Relaxed structures: Be3Zn4S5Se2

Shear strain was applied to Be3Zn4S5Se2 between [1-100] and [0001]. The strain is the decrease of the right angle between them, in hundredths of a radian. Indices refer to the conventional cell of the ordered crystal (R3m). Only the atoms relaxed in the strained cells.

Be3Zn4S5Se2 (R3m), relaxed in HSE06 (VASP):
{"group": "R3m", "cell": {"a": 3.724, "c": 64.386}, "sites": [["Be", "3a", 0, 0, 0.0012], ["Be", "3a", 0, 0, 0.4729], ["Be", "3a", 0, 0, 0.714], ["S", "3a", 0, 0, 0.057], ["S", "3a", 0, 0, 0.2525], ["S", "3a", 0, 0, 0.4403], ["S", "3a", 0, 0, 0.536], ["S", "3a", 0, 0, 0.9688], ["Se", "3a", 0, 0, 0.151], ["Se", "3a", 0, 0, 0.6792], ["Zn", "3a", 0, 0, 0.0934], ["Zn", "3a", 0, 0, 0.1892], ["Zn", "3a", 0, 0, 0.2888], ["Zn", "3a", 0, 0, 0.5724]]}

Be3Zn4S5Se2 (R3m), +2.25% shear strain between [1-100] and [0001], relaxed in HSE06 (VASP):
{"group": "Cm", "cell": {"a": 6.448, "b": 3.723, "c": 21.513, "beta": 94.44}, "sites": [["Be", "2a", 0.002, 0, 0.0034], ["Be", "2a", 0.2117, 0.5, 0.142], ["Be", "2a", 0.4704, 0, 0.4186], ["S", "2a", 0.0347, 0.5, 0.6081], ["S", "2a", 0.0547, 0, 0.1712], ["S", "2a", 0.2535, 0, 0.7574], ["S", "2a", 0.4392, 0, 0.3208], ["S", "2a", 0.4711, 0.5, 0.9062], ["Se", "2a", 0.1473, 0, 0.4531], ["Se", "2a", 0.1786, 0.5, 0.0377], ["Zn", "2a", 0.0756, 0.5, 0.717], ["Zn", "2a", 0.0947, 0, 0.2804], ["Zn", "2a", 0.19, 0, 0.5677], ["Zn", "2a", 0.2933, 0, 0.8663]]}

Be3Zn4S5Se2 (R3m), +2.25% shear strain between [1-100] and [0001], relaxed in PBEsol (VASP):
{"group": "Cm", "cell": {"a": 6.388, "b": 3.688, "c": 21.297, "beta": 94.45}, "sites": [["Be", "2a", 0.0016, 0, 0.0029], ["Be", "2a", 0.2123, 0.5, 0.1427], ["Be", "2a", 0.4712, 0, 0.4192], ["S", "2a", 0.035, 0.5, 0.6083], ["S", "2a", 0.0548, 0, 0.1716], ["S", "2a", 0.2529, 0, 0.757], ["S", "2a", 0.4393, 0, 0.3207], ["S", "2a", 0.4701, 0.5, 0.9051], ["Se", "2a", 0.1479, 0, 0.4539], ["Se", "2a", 0.1782, 0.5, 0.0374], ["Zn", "2a", 0.0752, 0.5, 0.717], ["Zn", "2a", 0.095, 0, 0.2805], ["Zn", "2a", 0.1907, 0, 0.5683], ["Zn", "2a", 0.2925, 0, 0.8654]]}

Be3Zn4S5Se2 (R3m), +2.25% shear strain between [1-100] and [0001], relaxed in r2SCAN (VASP):
{"group": "Cm", "cell": {"a": 6.425, "b": 3.709, "c": 21.418, "beta": 94.45}, "sites": [["Be", "2a", 0.0015, 0, 0.0026], ["Be", "2a", 0.2116, 0.5, 0.1426], ["Be", "2a", 0.4704, 0, 0.4193], ["S", "2a", 0.0345, 0.5, 0.6082], ["S", "2a", 0.0546, 0, 0.1721], ["S", "2a", 0.254, 0, 0.7568], ["S", "2a", 0.4392, 0, 0.3209], ["S", "2a", 0.4707, 0.5, 0.9048], ["Se", "2a", 0.1473, 0, 0.4541], ["Se", "2a", 0.1782, 0.5, 0.0375], ["Zn", "2a", 0.0764, 0.5, 0.7168], ["Zn", "2a", 0.095, 0, 0.2809], ["Zn", "2a", 0.19, 0, 0.5683], ["Zn", "2a", 0.2932, 0, 0.8652]]}

Be3Zn4S5Se2 (R3m), +4.5% shear strain between [1-100] and [0001], relaxed in HSE06 (VASP):
{"group": "Cm", "cell": {"a": 6.449, "b": 3.723, "c": 21.469, "beta": 93.16}, "sites": [["Be", "2a", 0.0025, 0, 0.0034], ["Be", "2a", 0.2091, 0.5, 0.142], ["Be", "2a", 0.4681, 0, 0.4186], ["S", "2a", 0.0337, 0.5, 0.6081], ["S", "2a", 0.0522, 0, 0.1712], ["S", "2a", 0.2541, 0, 0.7574], ["S", "2a", 0.4384, 0, 0.3208], ["S", "2a", 0.4736, 0.5, 0.9062], ["Se", "2a", 0.1435, 0, 0.4531], ["Se", "2a", 0.1776, 0.5, 0.0376], ["Zn", "2a", 0.0784, 0.5, 0.717], ["Zn", "2a", 0.0961, 0, 0.2804], ["Zn", "2a", 0.1912, 0, 0.5677], ["Zn", "2a", 0.2981, 0, 0.8663]]}

Be3Zn4S5Se2 (R3m), +4.5% shear strain between [1-100] and [0001], relaxed in PBEsol (VASP):
{"group": "Cm", "cell": {"a": 6.389, "b": 3.688, "c": 21.253, "beta": 93.17}, "sites": [["Be", "2a", 0.002, 0, 0.0029], ["Be", "2a", 0.21, 0.5, 0.1428], ["Be", "2a", 0.4689, 0, 0.4192], ["S", "2a", 0.0344, 0.5, 0.6083], ["S", "2a", 0.0522, 0, 0.1716], ["S", "2a", 0.2536, 0, 0.757], ["S", "2a", 0.4384, 0, 0.3208], ["S", "2a", 0.4723, 0.5, 0.9051], ["Se", "2a", 0.1441, 0, 0.4539], ["Se", "2a", 0.1769, 0.5, 0.0374], ["Zn", "2a", 0.0782, 0.5, 0.7169], ["Zn", "2a", 0.0964, 0, 0.2805], ["Zn", "2a", 0.1922, 0, 0.5682], ["Zn", "2a", 0.297, 0, 0.8654]]}

Be3Zn4S5Se2 (R3m), +4.5% shear strain between [1-100] and [0001], relaxed in r2SCAN (VASP):
{"group": "Cm", "cell": {"a": 6.427, "b": 3.709, "c": 21.374, "beta": 93.17}, "sites": [["Be", "2a", 0.0023, 0, 0.0026], ["Be", "2a", 0.2099, 0.5, 0.1426], ["Be", "2a", 0.4687, 0, 0.4193], ["S", "2a", 0.0334, 0.5, 0.6083], ["S", "2a", 0.053, 0, 0.1721], ["S", "2a", 0.2533, 0, 0.7568], ["S", "2a", 0.4389, 0, 0.3209], ["S", "2a", 0.4726, 0.5, 0.9048], ["Se", "2a", 0.1442, 0, 0.4541], ["Se", "2a", 0.1775, 0.5, 0.0374], ["Zn", "2a", 0.0777, 0.5, 0.7168], ["Zn", "2a", 0.0969, 0, 0.2809], ["Zn", "2a", 0.191, 0, 0.5683], ["Zn", "2a", 0.2973, 0, 0.8652]]}

Be3Zn4S5Se2 (R3m), +6.75% shear strain between [1-100] and [0001], relaxed in HSE06 (VASP):
{"group": "Cm", "cell": {"a": 6.451, "b": 3.723, "c": 21.428, "beta": 91.88}, "sites": [["Be", "2a", 0.0022, 0, 0.0034], ["Be", "2a", 0.2058, 0.5, 0.142], ["Be", "2a", 0.4659, 0, 0.4187], ["S", "2a", 0.0341, 0.5, 0.6081], ["S", "2a", 0.0493, 0, 0.1713], ["S", "2a", 0.255, 0, 0.7574], ["S", "2a", 0.438, 0, 0.3209], ["S", "2a", 0.4755, 0.5, 0.9062], ["Se", "2a", 0.1399, 0, 0.4532], ["Se", "2a", 0.1757, 0.5, 0.0376], ["Zn", "2a", 0.0816, 0.5, 0.7169], ["Zn", "2a", 0.0979, 0, 0.2804], ["Zn", "2a", 0.1935, 0, 0.5676], ["Zn", "2a", 0.3023, 0, 0.8662]]}

Be3Zn4S5Se2 (R3m), +6.75% shear strain between [1-100] and [0001], relaxed in PBEsol (VASP):
{"group": "Cm", "cell": {"a": 6.391, "b": 3.688, "c": 21.212, "beta": 91.89}, "sites": [["Be", "2a", 0.0019, 0, 0.0029], ["Be", "2a", 0.2071, 0.5, 0.1428], ["Be", "2a", 0.4662, 0, 0.4193], ["S", "2a", 0.035, 0.5, 0.6083], ["S", "2a", 0.0492, 0, 0.1717], ["S", "2a", 0.255, 0, 0.757], ["S", "2a", 0.4372, 0, 0.3208], ["S", "2a", 0.4742, 0.5, 0.905], ["Se", "2a", 0.1399, 0, 0.454], ["Se", "2a", 0.175, 0.5, 0.0374], ["Zn", "2a", 0.082, 0.5, 0.7169], ["Zn", "2a", 0.0976, 0, 0.2805], ["Zn", "2a", 0.195, 0, 0.5682], ["Zn", "2a", 0.3014, 0, 0.8653]]}

Be3Zn4S5Se2 (R3m), +6.75% shear strain between [1-100] and [0001], relaxed in r2SCAN (VASP):
{"group": "Cm", "cell": {"a": 6.429, "b": 3.709, "c": 21.332, "beta": 91.89}, "sites": [["Be", "2a", 0.0011, 0, 0.0026], ["Be", "2a", 0.2063, 0.5, 0.1426], ["Be", "2a", 0.4671, 0, 0.4193], ["S", "2a", 0.0347, 0.5, 0.6082], ["S", "2a", 0.0499, 0, 0.1722], ["S", "2a", 0.2538, 0, 0.7568], ["S", "2a", 0.4395, 0, 0.3209], ["S", "2a", 0.4733, 0.5, 0.9047], ["Se", "2a", 0.1411, 0, 0.4542], ["Se", "2a", 0.1747, 0.5, 0.0375], ["Zn", "2a", 0.0805, 0.5, 0.7167], ["Zn", "2a", 0.0999, 0, 0.2809], ["Zn", "2a", 0.1945, 0, 0.5682], ["Zn", "2a", 0.3002, 0, 0.8651]]}
